TiCrO3 (R3c)

The starting structure is that of Cr2O3 (R-3c), with half of the Cr replaced by Ti in one ordered arrangement.

Method
Quantum ESPRESSO relaxed the cell in PBE, with GBRV 1.5 ultrasoft PBE pseudopotentials, cutoffs of 40 Ry for the orbitals and 320 Ry for the density, and Gaussian smearing of 0.1 eV.

Computing times, on virtual CPUs of a shared server
Method | k-points | One run
PBE (Quantum ESPRESSO) | 7×7×7 | 2 min on 8 CPUs
One run is the wall time to compute the 10-atom cell from scratch, at fixed geometry with those k-points, plus any analysis of its bands, orbitals and charges, which differs between methods.

A machine-learned potential finds that this structure, once disturbed, distorts and gains at least 23 meV per atom. PBE often misses the gap of magnetic compounds like this one. Bulk TiCrO3 was computed with parallel spins. At its relaxed geometry under PBE, one antiparallel start ends about 155 meV per magnetic atom higher, and no other order was tried.

Properties
Method | Formation energy (eV/atom) | Spin moment per atom (μB) | Volume per atom (Å³)
PBE | −2.432 | 0.40 | 10.10

It has no band gap in PBE.

Structure
{"space_group": "R3c (No. 161, hexagonal axes)", "abc_angstrom": [5.012, 5.012, 13.923], "angles": [90, 90, 120], "sites": [["O", "18b", 0.3148, 0.0014, 0.2509], ["Ti", "6a", 0, 0, 0.1542], ["Cr", "6a", 0, 0, 0.343]]}

Ti has 6 O at 1.98 to 2.07 Å; Cr has 6 O at 2.01 to 2.03 Å.